Relaxed structures: La2Rh4GaSn3

One point defect at a time was put into La2Rh4GaSn3: Rh vacancy (site 2 of 3); Sn vacancy (5-fold site); Ga-on-La antisite. The perfect cell has 30 atoms. Its lattice was held, and the atoms relaxed.

La2Rh4GaSn3 (P-4m2), relaxed in r2SCAN:
{"group": "P-4m2", "cell": {"a": 4.451, "c": 10.678}, "sites": [["Ga", "1c", 0.5, 0.5, 0.5], ["La", "2g", 0, 0.5, 0.745], ["Rh", "1a", 0, 0, 0], ["Rh", "1b", 0.5, 0.5, 0], ["Rh", "2g", 0, 0.5, 0.3739], ["Sn", "1d", 0, 0, 0.5], ["Sn", "2g", 0, 0.5, 0.1302]]}

La2Rh4GaSn3 (P-4m2), relaxed in PBEsol:
{"group": "P-4m2", "cell": {"a": 4.403, "c": 10.658}, "sites": [["Ga", "1c", 0.5, 0.5, 0.5], ["La", "2g", 0, 0.5, 0.7449], ["Rh", "1a", 0, 0, 0], ["Rh", "1b", 0.5, 0.5, 0], ["Rh", "2g", 0, 0.5, 0.3732], ["Sn", "1d", 0, 0, 0.5], ["Sn", "2g", 0, 0.5, 0.1312]]}

A neutral Rh vacancy (site 2 of 3) in La2Rh4GaSn3 (P-4m2), 30-atom cell, relaxed in r2SCAN:
{"group": "C222", "cell": {"a": 6.295, "b": 18.884, "c": 10.678}, "sites": [["Ga", "2d", 0, 0, 0.5], ["Ga", "4h", 0, 0.3416, 0.5], ["La", "4k", 0.25, 0.25, 0.2642], ["La", "8l", 0.2294, 0.4178, 0.7551], ["Rh", "2b", 0, 0.5, 0], ["Rh", "4g", 0, 0.1786, 0], ["Rh", "4g", 0, 0.3318, 0], ["Rh", "4k", 0.25, 0.25, 0.6065], ["Rh", "8l", 0.2434, 0.0767, 0.359], ["Sn", "2c", 0, 0.5, 0.5], ["Sn", "4h", 0, 0.1572, 0.5], ["Sn", "4k", 0.25, 0.25, 0.854], ["Sn", "8l", 0.2244, 0.0826, 0.1099]]}

A neutral Rh vacancy (site 2 of 3) in La2Rh4GaSn3 (P-4m2), 30-atom cell, relaxed in PBEsol:
{"group": "C222", "cell": {"a": 6.227, "b": 18.681, "c": 10.658}, "sites": [["Ga", "2d", 0, 0, 0.5], ["Ga", "4h", 0, 0.3415, 0.5], ["La", "4k", 0.25, 0.25, 0.2644], ["La", "8l", 0.2246, 0.4179, 0.7557], ["Rh", "2b", 0, 0.5, 0], ["Rh", "4g", 0, 0.1807, 0], ["Rh", "4g", 0, 0.3325, 0], ["Rh", "4k", 0.25, 0.25, 0.6062], ["Rh", "8l", 0.2435, 0.0764, 0.3565], ["Sn", "2c", 0, 0.5, 0.5], ["Sn", "4h", 0, 0.1567, 0.5], ["Sn", "4k", 0.25, 0.25, 0.8514], ["Sn", "8l", 0.2172, 0.0814, 0.1081]]}

A neutral Sn vacancy (5-fold site) in La2Rh4GaSn3 (P-4m2), 30-atom cell, relaxed in r2SCAN:
29
Lattice="4.4509 4.4509 0 4.4509 -8.9019 0 0 0 -10.6778" pbc="T T T"
Rh 2.225 -2.225 -10.669
Sn 6.676 -4.451 -9.569
Sn 2.241 0.034 -9.311
Sn 6.661 -0.034 -9.311
La 4.451 -6.676 -8.161
La 4.454 -2.322 -8.015
La 4.448 2.322 -8.015
Rh 6.676 -4.451 -6.863
Rh 2.377 -4.5 -6.619
Rh 2.074 0.049 -6.619
Ga 6.592 -2.288 -5.449
Ga 2.225 -2.225 -5.386
Sn 4.451 0 -5.359
Ga 2.309 2.288 -5.449
Sn 4.343 -8.543 -5.146
Sn 4.559 -4.81 -5.146
Rh 4.447 -2.358 -4.108
Rh 4.455 2.358 -4.108
La 6.752 -0.159 -2.663
La 2.149 0.159 -2.663
La 6.676 -4.451 -2.519
Rh 4.451 -6.676 -2.346
Sn 4.427 -2.251 -1.41
Sn 4.474 2.251 -1.41
Rh 4.52 -8.68 -0.251
Rh 6.477 -6.732 -0.277
Rh 4.382 -4.673 -0.251
Rh 6.876 -2.17 -0.277
Rh 4.451 0 -0.045

A neutral Sn vacancy (5-fold site) in La2Rh4GaSn3 (P-4m2), 30-atom cell, relaxed in PBEsol:
29
Lattice="4.4028 4.4028 0 4.4033 -8.8061 0 0 0 -10.6583" pbc="T T T"
Rh 2.202 -2.202 -10.628
Sn 6.605 -4.403 -9.541
Sn 6.592 -0.055 -9.287
Sn 2.214 0.054 -9.287
La 4.403 -6.605 -8.122
La 4.395 -2.304 -8.01
La 4.411 2.304 -8.01
Rh 6.605 -4.403 -6.846
Rh 2.379 -4.447 -6.614
Rh 2.024 0.044 -6.614
Ga 6.496 -2.261 -5.436
Ga 2.202 -2.202 -5.393
Sn 4.403 0 -5.367
Ga 2.31 2.26 -5.436
Sn 4.294 -8.414 -5.09
Sn 4.512 -4.795 -5.09
Rh 4.375 -2.336 -4.09
Rh 4.431 2.335 -4.09
La 6.657 -0.15 -2.658
La 2.149 0.15 -2.658
La 6.605 -4.403 -2.503
Rh 4.403 -6.605 -2.363
Sn 4.372 -2.234 -1.414
Sn 4.434 2.234 -1.414
Rh 4.467 -8.567 -0.27
Rh 6.397 -6.651 -0.305
Rh 4.339 -4.643 -0.27
Rh 6.812 -2.155 -0.305
Rh 4.403 0 -0.048

A neutral Ga-on-La antisite in La2Rh4GaSn3 (P-4m2), 30-atom cell, relaxed in r2SCAN:
30
Lattice="4.4509 4.4509 0 4.4509 -8.9019 0 0 0 -10.6778" pbc="T T T"
Rh 4.538 -8.779 -10.625
Rh 6.652 -6.677 -10.576
Rh 2.333 -2.159 -10.597
Rh 6.831 -2.138 -10.576
Rh 4.453 0.036 -10.506
Sn 6.733 -4.368 -9.29
Ga 4.507 -6.571 -9.106
Sn 2.306 -4.381 -9.138
Sn 2.199 0.004 -9.01
La 4.497 2.13 -8.009
La 4.523 -2.158 -7.848
Rh 6.03 -5.779 -7.258
Rh 2.212 -4.413 -6.457
Rh 1.834 0.099 -6.353
Sn 8.143 -4.41 -5.957
Sn 4.581 -4.611 -5.343
Ga 2.251 -2.125 -5.315
Sn 4.364 0.138 -5.196
Ga 6.714 -2.049 -5.019
Ga 2.383 2.146 -5.04
Rh 4.547 -7.119 -4.21
Rh 4.48 -2.285 -4.063
Rh 4.594 2.714 -4.021
La 6.753 -4.441 -2.587
La 2.308 -4.263 -2.618
La 2.276 0.025 -2.528
Sn 4.492 -6.627 -1.571
Sn 4.583 -2.117 -1.379
Sn 4.508 2.259 -1.299
Rh 4.486 -4.427 -0.045

A neutral Ga-on-La antisite in La2Rh4GaSn3 (P-4m2), 30-atom cell, relaxed in PBEsol:
30
Lattice="4.4028 4.4028 0 4.4033 -8.8061 0 0 0 -10.6583" pbc="T T T"
Rh 4.504 -8.701 -10.611
Rh 6.592 -6.614 -10.556
Rh 2.291 -2.113 -10.578
Rh 6.751 -2.116 -10.581
Rh 4.39 0.051 -10.48
Sn 6.671 -4.325 -9.261
Ga 4.435 -6.514 -9.075
Sn 2.28 -4.322 -9.13
Sn 2.171 0.011 -8.95
La 4.451 2.105 -7.981
La 4.484 -2.137 -7.839
Rh 5.966 -5.759 -7.244
Rh 2.203 -4.398 -6.475
Rh 1.806 0.109 -6.308
Sn 8.013 -4.315 -6.023
Sn 4.546 -4.583 -5.314
Ga 2.235 -2.134 -5.332
Sn 4.335 0.147 -5.178
Ga 6.626 -2.035 -4.998
Ga 2.365 2.146 -5.001
Rh 4.502 -7.111 -4.177
Rh 4.404 -2.267 -4.029
Rh 4.564 2.781 -4.041
La 6.685 -4.374 -2.571
La 2.294 -4.231 -2.607
La 2.255 0.021 -2.54
Sn 4.461 -6.557 -1.57
Sn 4.521 -2.082 -1.377
Sn 4.454 2.23 -1.338
Rh 4.444 -4.375 -0.042
